Relaxed structures from a DFT study of Au on Si's site in SiC (F-43m)

They can include metastable forms and reference structures, such as a clean host or a free molecule. Learned potentials proposed many of the starting structures, and made any amorphous part.

A periodic cell (AuC36Si35, charge -1, atomic moments summing to 1.2 μB), relaxed in r2SCAN:
72
Lattice="0 -4.3567 8.7134 8.7134 0 4.3567 -4.3567 8.7134 0" pbc="T T T"
C -1.089 3.265 1.09
C 1.262 1.219 1.216
Si 2.213 0 2.192
Si 0.011 2.185 2.183
Si -2.181 4.358 2.177
Si 0 6.532 2.179
C 1.093 -1.089 3.261
C -1.086 1.09 3.257
C 3.295 1.093 3.293
C 1.103 3.286 3.275
C -1.091 5.443 3.266
C 3.26 5.467 3.273
C 1.076 7.62 3.271
Si 0.003 0.007 4.343
Si 0.006 4.351 4.349
Si 4.366 0.002 4.371
Si -2.169 2.178 4.352
Si 2.188 2.186 4.358
Si 6.502 2.201 4.359
Si 4.345 4.383 4.358
Si -2.182 6.532 4.356
Si 2.147 6.525 4.369
Au 4.36 8.7 4.355
C 3.269 -1.093 5.446
C 1.099 1.086 5.438
C -1.061 3.26 5.413
C -3.265 5.438 5.445
C 1.065 5.423 5.447
C 5.449 5.454 5.447
C 5.436 1.097 5.459
C 3.267 3.28 5.451
C 3.091 7.503 5.583
Si -0.005 -2.175 6.525
Si 2.18 -0.005 6.534
Si 0.004 2.17 6.527
Si 4.35 2.185 6.539
Si -2.147 4.342 6.511
Si 2.169 4.356 6.539
Si 0.001 6.532 6.538
Si 4.342 6.529 6.544
Si 6.504 -0.001 6.554
C -3.089 3.138 7.488
C 1.102 -1.104 7.623
C 5.414 -1.085 7.646
C -1.055 1.054 7.622
C 3.261 1.093 7.626
C 1.084 3.259 7.626
C 5.445 3.267 7.627
C -1.084 5.44 7.612
C 3.26 5.427 7.645
Si 2.213 -2.171 8.711
Si 6.522 -2.175 8.712
Si 0.016 -0.02 8.713
Si 4.354 0.006 8.719
Si -2.146 2.159 8.701
Si 2.176 2.177 8.719
Si 4.354 4.349 8.726
Si -0.011 4.354 8.702
C 5.415 -3.266 9.781
C 3.282 -1.061 9.809
C 7.623 -1.075 9.78
C 1.091 1.083 9.806
C 5.451 1.083 9.784
C -1.078 3.257 9.802
C 3.261 3.264 9.814
Si 4.356 -2.164 10.895
Si 2.189 0.01 10.898
Si 6.538 0.005 10.888
Si 4.371 2.175 10.887
Si 2.144 4.361 10.881
C 7.451 -3.131 11.856
C 5.422 -1.051 11.983

A periodic cell (AuC36Si35, charge +1, atomic moments summing to 1.2 μB), relaxed in r2SCAN:
72
Lattice="0 -4.3567 8.7134 8.7134 0 4.3567 -4.3567 8.7134 0" pbc="T T T"
C -1.091 3.278 1.091
C 1.222 1.236 1.197
Si 2.21 -0.023 2.201
Si -0.02 2.213 2.202
Si -2.18 4.36 2.189
Si 0.003 6.529 2.18
C 1.088 -1.092 3.264
C -1.091 1.091 3.256
C 3.279 1.1 3.277
C 1.102 3.283 3.278
C -1.089 5.447 3.27
C 3.262 5.448 3.271
C 1.086 7.622 3.272
Si 0.004 0.011 4.345
Si 2.143 6.499 4.348
Si 4.361 -0.001 4.365
Si -2.178 2.179 4.352
Si 2.182 2.186 4.363
Si 6.497 2.223 4.377
Si -0.002 4.355 4.353
Si 4.346 4.368 4.363
Si -2.173 6.535 4.36
C 3.27 -1.088 5.445
C 1.095 1.089 5.435
C 5.439 1.097 5.449
C -1.07 3.255 5.423
C 3.269 3.274 5.45
C -3.266 5.443 5.447
C 1.075 5.428 5.453
C 5.447 5.441 5.452
C 3.132 7.491 5.574
Si 0.019 -2.141 6.502
Si 2.184 0.009 6.528
Si 0.007 2.17 6.529
Si 4.351 2.186 6.541
Si 2.174 4.348 6.541
Si -2.146 4.357 6.503
Si -0.001 6.533 6.532
Si 6.5 0.007 6.559
Si 4.364 6.496 6.566
C -3.122 3.133 7.509
C 1.1 -1.085 7.617
C 5.42 -1.095 7.638
C -1.065 1.063 7.617
C 3.266 1.093 7.624
C 1.085 3.259 7.626
C 5.445 3.267 7.629
C -1.085 5.44 7.62
C 3.26 5.423 7.647
Au 0.003 -4.347 8.713
Si 6.531 -2.178 8.71
Si 2.217 -2.146 8.684
Si 0.014 -0.007 8.714
Si 4.351 0.004 8.709
Si -2.142 2.132 8.726
Si 2.175 2.173 8.713
Si -0.002 4.348 8.706
Si 4.358 4.345 8.726
C 5.43 -3.26 9.795
C 3.281 -1.069 9.809
C 7.619 -1.072 9.775
C 1.09 1.086 9.805
C 5.451 1.082 9.79
C -1.086 3.258 9.8
C 3.266 3.26 9.813
Si 4.358 -2.167 10.894
Si 2.18 0.004 10.892
Si 6.538 0.002 10.886
Si 4.343 2.142 10.869
Si 2.151 4.342 10.874
C 7.497 -3.108 11.87
C 5.426 -1.06 11.977

A periodic cell (AuC36Si35, charge +3), relaxed in r2SCAN:
72
Lattice="0 -4.3567 8.7134 8.7134 0 4.3567 -4.3567 8.7134 0" pbc="T T T"
C -1.086 3.271 1.091
C 1.224 1.212 1.224
Si 2.228 -0.035 2.223
Si -0.026 2.216 2.223
Si -2.178 4.351 2.194
Si 0.001 6.519 2.177
C 1.094 -1.088 3.276
C -1.092 1.093 3.272
C 3.285 1.102 3.282
C 1.108 3.282 3.287
C -1.089 5.444 3.268
C 3.267 5.439 3.269
C 1.083 7.621 3.265
Si 2.138 6.492 4.315
Si 0.009 0.009 4.358
Si 4.358 -0.007 4.367
Si 2.185 2.18 4.37
Si 6.493 2.22 4.394
Si -0.006 4.361 4.352
Si 4.349 4.355 4.369
Si -2.165 6.535 4.359
C 3.271 -1.091 5.445
C 1.094 1.088 5.441
C 5.437 1.094 5.447
C -1.077 3.252 5.431
C -3.268 5.445 5.438
C 3.269 3.272 5.45
C 1.09 5.444 5.456
C 5.449 5.436 5.451
C 3.169 7.52 5.551
Si 4.356 -2.173 6.526
Si 0.035 -2.137 6.49
Si 2.187 0.007 6.527
Si 0.011 2.173 6.529
Si 4.346 2.186 6.543
Si 2.178 4.347 6.535
Si -2.144 4.389 6.494
Si 6.494 0.038 6.571
Si 4.401 6.493 6.58
C -3.164 3.157 7.52
C 1.092 -1.087 7.62
C 5.43 -1.098 7.633
C -1.079 1.078 7.611
C 3.265 1.09 7.62
C 1.084 3.263 7.62
C 5.443 3.266 7.628
C -1.083 5.447 7.621
C 3.256 5.437 7.633
Au 0.002 -4.329 8.713
Si 6.531 -2.18 8.711
Si 2.221 -2.141 8.682
Si 0.01 -0.003 8.718
Si 4.346 0.01 8.704
Si 2.169 2.168 8.7
Si 6.527 2.185 8.712
Si 0 4.344 8.701
Si 4.361 4.346 8.713
Si -2.139 2.133 8.754
C 5.428 -3.258 9.79
C 3.284 -1.07 9.814
C 7.609 -1.074 9.785
C 1.089 1.085 9.802
C 5.451 1.09 9.8
C -1.083 3.263 9.802
C 3.259 3.263 9.792
Si 2.133 4.317 10.846
Si 4.357 -2.175 10.894
Si 2.172 -0.001 10.887
Si 6.533 0.003 10.892
Si 4.309 2.134 10.85
C 7.498 -3.156 11.854
C 5.435 -1.072 11.972

A periodic cell (AuC36Si35, charge -3), relaxed in r2SCAN:
72
Lattice="0 -4.3567 8.7134 8.7134 0 4.3567 -4.3567 8.7134 0" pbc="T T T"
C -1.079 3.278 1.087
C 1.264 1.253 1.245
Si 2.19 0.027 2.173
Si 0.035 2.186 2.168
Si -2.17 4.364 2.165
Si 0.005 6.549 2.174
C 1.103 -1.084 3.262
C -1.074 1.107 3.251
C 3.308 1.094 3.294
C 1.104 3.307 3.284
C -1.083 5.453 3.261
C 3.262 5.466 3.267
C 1.091 7.629 3.265
Si 0.008 0.018 4.326
Si -2.163 2.177 4.348
Si 2.195 2.194 4.345
Si 6.544 2.192 4.329
Si 4.386 0.012 4.364
Si 0.009 4.363 4.355
Si 4.352 4.39 4.351
Si -2.18 6.541 4.351
Si 2.181 6.547 4.379
C 3.278 -1.085 5.44
C 1.104 1.096 5.429
C -1.062 3.271 5.411
C 3.273 3.284 5.449
C -3.26 5.447 5.435
C 1.063 5.43 5.444
C 5.452 5.451 5.448
C 5.46 1.102 5.451
C 3.113 7.472 5.603
Si -0.016 -2.173 6.522
Si 4.359 -2.18 6.538
Si 2.182 0 6.528
Si 6.547 -0.01 6.53
Si 0.001 2.176 6.522
Si 4.369 2.187 6.528
Si -2.179 4.336 6.528
Si 2.177 4.369 6.538
Si 4.34 6.542 6.534
C -3.102 3.107 7.457
C 1.107 -1.09 7.612
C 5.421 -1.078 7.633
C -1.053 1.061 7.619
C 3.267 1.1 7.614
C 1.084 3.266 7.618
C 5.455 3.272 7.621
C -1.095 5.445 7.61
C 3.275 5.421 7.651
Au 0.009 -4.339 8.709
Si 2.186 -2.178 8.726
Si 6.53 -2.17 8.705
Si 0.019 -0.011 8.703
Si 4.364 0.007 8.708
Si -2.174 2.18 8.686
Si 2.183 2.186 8.712
Si -0.019 4.365 8.697
Si 4.359 4.351 8.727
C 5.413 -3.266 9.768
C 7.634 -1.056 9.757
C 3.287 -1.045 9.8
C 1.095 1.093 9.799
C 5.448 1.078 9.762
C -1.082 3.266 9.796
C 3.265 3.262 9.803
Si 4.361 -2.158 10.886
Si 2.193 0.017 10.898
Si 6.541 0.01 10.874
Si 4.382 2.182 10.887
Si 2.177 4.387 10.888
C 7.463 -3.097 11.81
C 5.426 -1.042 11.979

A periodic cell (AuC36Si35, charge -2, atomic moments summing to 0.6 μB), relaxed in r2SCAN:
72
Lattice="0 -4.3567 8.7134 8.7134 0 4.3567 -4.3567 8.7134 0" pbc="T T T"
C -1.086 3.279 1.091
C 1.267 1.253 1.211
Si 2.199 0.015 2.174
Si 0.025 2.195 2.169
Si -2.174 4.361 2.179
Si 0.005 6.542 2.186
C -1.078 1.097 3.241
C 1.096 -1.088 3.256
C 3.296 1.097 3.293
C 1.101 3.296 3.282
C -1.088 5.449 3.271
C 3.256 5.459 3.276
C 1.084 7.626 3.277
Si 0.005 0.013 4.329
Si -2.165 2.173 4.349
Si 6.519 2.21 4.346
Si 4.371 0.008 4.37
Si 2.188 2.191 4.355
Si 0 4.352 4.359
Si 4.345 4.385 4.36
Si -2.184 6.537 4.36
Si 2.156 6.521 4.378
C 3.271 -1.088 5.449
C 1.1 1.09 5.435
C -1.071 3.259 5.423
C 1.055 5.416 5.448
C 5.447 1.102 5.453
C 3.268 3.279 5.456
C -3.265 5.444 5.455
C 5.451 5.442 5.455
C 3.105 7.461 5.576
Si -0.014 -2.165 6.537
Si 2.182 0.003 6.535
Si 6.531 -0.014 6.527
Si 0.004 2.17 6.53
Si 4.361 2.185 6.538
Si -2.168 4.336 6.539
Si 2.17 4.36 6.544
Si 0.002 6.529 6.54
Si 4.338 6.525 6.536
C -3.095 3.103 7.505
C 1.109 -1.089 7.62
C 5.423 -1.085 7.638
C -1.049 1.052 7.625
C 3.267 1.099 7.627
C 1.086 3.259 7.63
C 5.451 3.269 7.63
C -1.086 5.442 7.62
C 3.269 5.418 7.655
Au 0.004 -4.349 8.714
Si 2.207 -2.162 8.717
Si 6.531 -2.174 8.711
Si 0.021 -0.014 8.713
Si 4.367 0.009 8.715
Si -2.153 2.153 8.706
Si 2.183 2.183 8.728
Si 4.358 4.348 8.737
Si -0.01 4.358 8.708
C 5.421 -3.264 9.783
C 7.632 -1.063 9.767
C 3.291 -1.049 9.804
C 1.094 1.088 9.81
C 5.455 1.084 9.777
C -1.078 3.257 9.804
C 3.268 3.263 9.825
Si 4.359 -2.158 10.892
Si 2.193 0.011 10.9
Si 6.541 0.005 10.885
Si 4.377 2.168 10.902
Si 2.166 4.38 10.903
C 7.459 -3.093 11.855
C 5.417 -1.041 11.985

A periodic cell (AuC36Si35, atomic moments summing to 1.8 μB), relaxed in r2SCAN:
72
Lattice="0 -4.3567 8.7134 8.7134 0 4.3567 -4.3567 8.7134 0" pbc="T T T"
C -1.087 3.269 1.092
C 1.239 1.232 1.234
Si 2.212 -0.003 2.206
Si 0.003 2.207 2.203
Si -2.176 4.358 2.182
Si 2.182 4.364 2.183
Si 0.002 6.532 2.178
C 1.095 -1.09 3.268
C -1.085 1.096 3.259
C 3.294 1.095 3.292
C 1.102 3.29 3.286
C -1.087 5.446 3.268
C 3.262 5.453 3.272
C 1.087 7.622 3.27
Si 0.004 0.01 4.343
Si 4.369 0.002 4.369
Si -2.175 2.178 4.351
Si 2.188 2.186 4.363
Si 6.509 2.21 4.362
Si 0.002 4.358 4.357
Si 4.348 4.372 4.362
Si -2.174 6.535 4.357
Si 2.15 6.51 4.356
C 3.271 -1.09 5.446
C 1.096 1.088 5.437
C -1.07 3.257 5.422
C -3.266 5.443 5.442
C 5.449 1.095 5.454
C 3.27 3.276 5.453
C 1.07 5.431 5.456
C 5.448 5.446 5.452
C 3.129 7.485 5.588
Si 0.004 -2.152 6.503
Si 4.351 -2.181 6.537
Si 2.181 0.001 6.531
Si 0.005 2.171 6.528
Si 4.355 2.184 6.54
Si -2.156 4.354 6.505
Si 2.174 4.353 6.542
Si 6.511 0.006 6.561
Si 4.363 6.508 6.566
C -3.129 3.123 7.485
C 1.097 -1.095 7.617
C 5.42 -1.094 7.637
C -1.066 1.063 7.617
C 3.264 1.091 7.621
C 1.082 3.26 7.624
C 5.448 3.268 7.627
C -1.098 5.44 7.619
C 3.261 5.423 7.649
Au 0.003 -4.35 8.715
Si 2.206 -2.155 8.708
Si 6.525 -2.179 8.711
Si 0.012 -0.012 8.712
Si 4.353 0.003 8.712
Si -2.151 2.147 8.717
Si 2.174 2.174 8.711
Si 4.356 4.345 8.724
Si -0.013 4.352 8.703
C 5.416 -3.265 9.784
C 3.281 -1.063 9.809
C 7.619 -1.07 9.773
C 1.089 1.085 9.803
C 5.45 1.078 9.78
C -1.089 3.261 9.803
C 3.261 3.259 9.806
Si 4.356 -2.167 10.894
Si 6.535 0.003 10.883
Si 4.349 2.149 10.867
Si 2.148 4.352 10.865
C 7.478 -3.125 11.836
C 5.427 -1.06 11.979

A periodic cell (AuC36Si35, charge +2, atomic moments summing to 0.6 μB), relaxed in r2SCAN:
72
Lattice="0 -4.3567 8.7134 8.7134 0 4.3567 -4.3567 8.7134 0" pbc="T T T"
Au -4.353 8.707 0.005
C -1.089 3.268 1.09
C 1.22 1.208 1.214
Si 2.223 -0.032 2.219
Si -0.025 2.207 2.217
Si -2.181 4.358 2.188
Si 2.177 4.36 2.178
Si 0.001 6.522 2.176
C 1.093 -1.089 3.274
C -1.095 1.091 3.271
C 3.284 1.1 3.284
C 1.107 3.281 3.28
C -1.088 5.445 3.266
C 3.27 5.453 3.269
C 1.083 7.619 3.267
Si 0 4.358 4.347
Si 2.14 6.502 4.337
Si 0.008 0.01 4.356
Si 4.36 -0.007 4.367
Si -2.179 2.186 4.355
Si 2.184 2.183 4.368
Si 6.496 2.208 4.388
Si 4.349 4.364 4.366
Si -2.167 6.535 4.357
C 3.272 -1.091 5.446
C 1.095 1.088 5.441
C -1.067 3.26 5.421
C -3.263 5.445 5.436
C 5.445 5.451 5.448
C 5.435 1.092 5.452
C 3.27 3.275 5.45
C 1.085 5.439 5.454
C 3.132 7.532 5.582
Si 4.357 -2.175 6.534
Si 0.032 -2.149 6.494
Si 2.185 0.004 6.528
Si 0.01 2.177 6.526
Si 4.346 2.185 6.541
Si 2.175 4.349 6.537
Si -2.131 4.376 6.483
Si 6.485 0.021 6.583
Si 4.377 6.503 6.578
C -3.133 3.178 7.488
C 1.093 -1.091 7.621
C 5.419 -1.093 7.645
C -1.075 1.076 7.613
C 3.264 1.089 7.622
C 1.085 3.263 7.623
C 5.443 3.266 7.625
C -1.082 5.444 7.618
C 3.256 5.434 7.639
Si 2.218 -2.152 8.684
Si 6.528 -2.177 8.713
Si 0.009 -0.005 8.717
Si 4.344 0.004 8.711
Si -2.14 2.146 8.734
Si 2.171 2.17 8.702
Si -0.002 4.347 8.702
Si 4.362 4.348 8.714
C 5.429 -3.259 9.793
C 3.278 -1.073 9.816
C 7.614 -1.075 9.785
C 1.091 1.085 9.802
C 5.45 1.086 9.796
C -1.083 3.263 9.802
C 3.262 3.263 9.793
Si 4.356 -2.174 10.895
Si 6.537 0.003 10.89
Si 4.331 2.148 10.854
Si 2.139 4.32 10.853
C 7.502 -3.154 11.855
C 5.435 -1.071 11.975

A periodic cell (AuC72Si71, charge -1, atomic moments summing to 1.2 μB), relaxed in r2SCAN:
144
Lattice="-8.7134 -6.535 6.535 -8.7134 -6.535 -6.535 8.7134 -6.535 6.535" pbc="T T T"
C -9.963 -7.739 -5.267
Si -8.731 -8.722 -4.333
Si -6.523 -6.539 -4.333
C -5.45 -9.8 -3.268
C -7.626 -7.626 -3.257
C -9.805 -9.829 -3.24
C -5.426 -5.444 -3.245
Si -10.899 -8.715 -2.174
Si -6.537 -8.713 -2.176
Si -4.345 -6.534 -2.168
C -11.985 -9.805 -1.087
C -7.623 -9.808 -1.086
C -3.283 -9.787 -1.092
C -9.801 -7.628 -1.088
C -5.449 -7.62 -1.088
C -3.257 -5.444 -1.086
Si -10.897 -10.894 0
Si -6.53 -10.895 -0.002
Si -2.189 -10.888 0.004
Si -8.713 -8.717 0
Si -4.359 -8.707 -0.002
Si -0.002 -8.721 0
Si -6.539 -6.534 -0.001
Si -2.165 -6.534 -0.004
Si -4.361 -4.363 0
Si -2.188 -2.183 0.019
C -9.805 -14.152 1.084
C -11.985 -11.981 1.091
C -7.621 -11.99 1.079
C -3.271 -11.984 1.095
C -9.804 -9.809 1.084
C -5.442 -9.805 1.085
C -1.091 -9.806 1.092
C -7.625 -7.627 1.086
C -3.251 -7.623 1.074
C 1.081 -7.627 1.094
C -5.447 -5.45 1.082
C -1.085 -5.443 1.09
C -3.287 -3.289 1.093
C 1.085 -3.257 1.086
C 1.209 -11.845 1.236
Si -4.357 -15.249 2.186
Si -10.895 -13.069 2.178
Si -6.529 -13.07 2.175
Si -2.207 -13.079 2.215
Si -13.07 -10.89 2.181
Si -8.709 -10.904 2.164
Si -4.354 -10.895 2.176
Si -0.011 -10.882 2.204
Si -10.889 -8.713 2.174
Si -6.527 -8.715 2.173
Si -2.176 -8.714 2.176
Si 2.173 -8.715 2.182
Si -8.71 -6.533 2.176
Si -4.338 -6.537 2.158
Si -0.003 -6.534 2.182
Si -2.178 -4.358 2.183
Si 2.171 -4.348 2.173
C -7.621 -9.832 3.234
C -5.405 -7.622 3.223
C -11.982 -14.16 3.267
C -7.621 -14.157 3.262
C -3.308 -14.158 3.31
C -9.803 -11.981 3.264
C -5.446 -11.982 3.267
C -1.098 -11.98 3.283
C -11.976 -9.8 3.266
C -3.263 -9.805 3.265
C 1.084 -9.781 3.292
C -9.8 -7.626 3.254
C -1.093 -7.622 3.271
C 3.268 -7.625 3.266
C -3.268 -5.446 3.266
C 1.09 -5.445 3.268
Si -6.534 -10.893 4.349
Si -8.691 -8.723 4.328
Si -4.356 -8.714 4.346
Si -6.507 -6.546 4.319
Si -10.889 -15.25 4.353
Si -6.538 -15.249 4.358
Si -8.711 -13.069 4.352
Si -4.375 -13.072 4.375
Si -0.003 -13.069 4.358
Si -10.884 -10.884 4.36
Si -2.181 -10.892 4.363
Si 2.177 -10.887 4.359
Si -0.001 -8.701 4.368
Si 4.361 -8.711 4.357
Si -2.184 -6.535 4.358
Si 2.182 -6.533 4.354
Si -4.36 -4.36 4.357
Si -0.004 -4.368 4.367
Si 4.357 -4.354 4.352
C -7.46 -7.747 5.26
C -7.625 -16.34 5.442
C -9.796 -14.162 5.44
C -7.627 -11.978 5.443
C 1.087 -11.977 5.447
C -9.796 -9.793 5.445
C -5.423 -9.826 5.44
C 3.271 -9.8 5.444
C -3.273 -7.623 5.446
C 1.091 -7.617 5.449
C 5.449 -7.624 5.444
C -5.444 -5.447 5.44
C 3.272 -5.446 5.442
C -5.462 -14.158 5.459
C -3.266 -11.986 5.452
C -1.094 -9.796 5.45
C -1.092 -5.453 5.452
Si -6.528 -17.422 6.531
Si -4.355 -15.242 6.536
Si -6.549 -13.07 6.538
Si -2.173 -13.07 6.534
Si -8.712 -10.882 6.534
Si -4.352 -10.899 6.533
Si 0 -10.886 6.534
Si -6.524 -8.717 6.508
Si -2.184 -8.709 6.535
Si 2.184 -8.71 6.532
Au -8.706 -6.609 6.531
Si -4.364 -6.533 6.534
Si 0 -6.536 6.534
Si 4.364 -6.535 6.534
C -5.432 -16.322 7.626
C -3.265 -14.155 7.621
C -5.457 -11.979 7.618
C -1.087 -11.977 7.621
C -3.271 -9.8 7.624
C 1.093 -9.796 7.618
C -5.449 -7.623 7.623
C 3.273 -7.624 7.622
Si -4.369 -13.069 8.701
Si -2.178 -10.888 8.708
Si 2.18 -10.892 8.706
Si -4.362 -8.71 8.71
Si 0.001 -8.702 8.701
C -3.287 -11.979 9.778
C 1.097 -11.98 9.787
C -1.086 -9.782 9.778
C 3.263 -9.804 9.803
Si -2.191 -13.076 10.866
Si 0.008 -10.883 10.867
C -1.215 -11.848 11.839

A periodic cell (AuC72Si71, charge +1, atomic moments summing to 1.2 μB), relaxed in r2SCAN:
144
Lattice="-8.7134 -6.535 6.535 -8.7134 -6.535 -6.535 8.7134 -6.535 6.535" pbc="T T T"
C -9.903 -7.763 -5.3
Si -6.522 -6.554 -4.325
C -7.625 -7.632 -3.256
C -5.438 -5.438 -3.256
Si -10.891 -8.72 -2.17
Si -6.533 -8.721 -2.168
Si -8.715 -6.537 -2.17
Si -4.354 -6.54 -2.173
C -11.985 -9.807 -1.088
C -7.622 -9.809 -1.085
C -3.281 -9.783 -1.097
C -9.801 -7.629 -1.087
C -5.45 -7.621 -1.089
C -3.269 -5.448 -1.091
Si -10.895 -10.897 -0.001
Si -6.531 -10.896 0.001
Si -2.196 -10.855 0.014
Si -8.712 -8.72 0
Si -4.364 -8.702 0.003
Si -0.001 -8.701 -0.001
Si -6.539 -6.534 -0.001
Si -2.176 -6.534 -0.002
Si -4.364 -4.365 -0.007
Si -2.195 -2.215 -0.016
Au 0 0 -0.001
C -11.987 -11.983 1.088
C -7.621 -11.988 1.08
C -3.258 -11.98 1.087
C -9.804 -9.81 1.084
C -5.441 -9.804 1.086
C -1.091 -9.786 1.094
C -7.624 -7.627 1.087
C -3.266 -7.62 1.086
C 1.089 -7.622 1.092
C -5.449 -5.447 1.086
C -1.089 -5.448 1.09
C -3.28 -3.284 1.096
C 1.089 -3.283 1.093
C 1.182 -11.837 1.227
Si -10.895 -13.072 2.173
Si -6.531 -13.068 2.172
Si -2.194 -13.056 2.211
Si -13.067 -10.892 2.177
Si -8.715 -10.91 2.161
Si -4.355 -10.889 2.179
Si -0.024 -10.846 2.222
Si -10.893 -8.721 2.166
Si -6.535 -8.719 2.17
Si -2.183 -8.7 2.184
Si 2.177 -8.705 2.183
Si -4.352 -6.53 2.169
Si -0.001 -6.534 2.183
Si -2.177 -4.364 2.183
Si 2.182 -4.369 2.184
Si 0.018 -2.225 2.22
C -7.621 -9.832 3.239
C -5.433 -7.629 3.249
C -11.987 -14.158 3.263
C -7.622 -14.154 3.258
C -3.278 -14.166 3.284
C -9.804 -11.987 3.26
C -5.441 -11.984 3.263
C -1.09 -11.975 3.281
C -11.978 -9.803 3.265
C -3.265 -9.801 3.267
C 1.091 -9.775 3.292
C -9.8 -7.63 3.253
C -1.092 -7.618 3.273
C 3.272 -7.621 3.27
C 1.091 -5.451 3.273
C -3.271 -5.447 3.269
C -1.091 -3.295 3.294
C 3.265 -3.269 3.267
Si -10.892 -15.24 4.35
Si -6.531 -15.235 4.348
Si -8.713 -13.071 4.35
Si -10.895 -10.904 4.348
Si -8.728 -8.759 4.31
Si -6.52 -6.522 4.321
Si -4.362 -13.067 4.364
Si -6.535 -10.902 4.35
Si -2.183 -10.885 4.368
Si 2.175 -10.887 4.363
Si -4.355 -8.714 4.355
Si -0.004 -8.696 4.372
Si 4.358 -8.717 4.352
Si -2.183 -6.533 4.361
Si 2.182 -6.536 4.36
Si -4.358 -4.354 4.352
Si 0.002 -4.374 4.373
Si 4.354 -4.355 4.357
C -9.899 -18.368 5.308
C -7.518 -7.768 5.298
C -7.625 -16.321 5.438
C -9.803 -14.156 5.441
C -5.446 -14.158 5.447
C -7.623 -11.987 5.442
C -3.264 -11.985 5.447
C 1.087 -11.979 5.445
C -9.801 -9.817 5.439
C -5.432 -9.822 5.438
C -1.093 -9.795 5.449
C 3.27 -9.8 5.445
C -3.275 -7.622 5.446
C 5.456 -7.624 5.445
C -5.455 -5.445 5.445
C 3.274 -5.446 5.445
C 1.091 -7.618 5.451
C -1.092 -5.453 5.452
Si -6.519 -17.389 6.515
Si -4.349 -15.24 6.529
Si -6.536 -13.072 6.536
Si -2.174 -13.071 6.533
Si -8.711 -10.904 6.532
Si -4.35 -10.902 6.537
Si -0.001 -10.885 6.532
Si -6.519 -8.75 6.544
Si -2.183 -8.709 6.535
Si 2.182 -8.709 6.532
Si -4.362 -6.534 6.535
Si -0.001 -6.536 6.534
Si 4.362 -6.534 6.533
C -5.435 -16.321 7.631
C -3.264 -14.158 7.622
C -5.445 -11.984 7.623
C -1.089 -11.977 7.62
C -3.273 -9.8 7.621
C 1.091 -9.796 7.617
C -5.457 -7.624 7.622
C -1.093 -7.618 7.616
C 3.274 -7.622 7.621
Si -4.36 -13.075 8.706
Si 0.001 -13.068 8.702
Si -2.176 -10.885 8.703
Si 2.181 -10.884 8.7
Si -4.359 -8.717 8.714
Si 0.003 -8.696 8.694
Si 4.354 -8.712 8.713
C -3.275 -11.972 9.788
C 1.089 -11.973 9.788
C -1.092 -9.774 9.774
C 3.265 -9.8 9.8
Si 0.019 -10.845 10.845
Si -2.192 -13.086 10.857
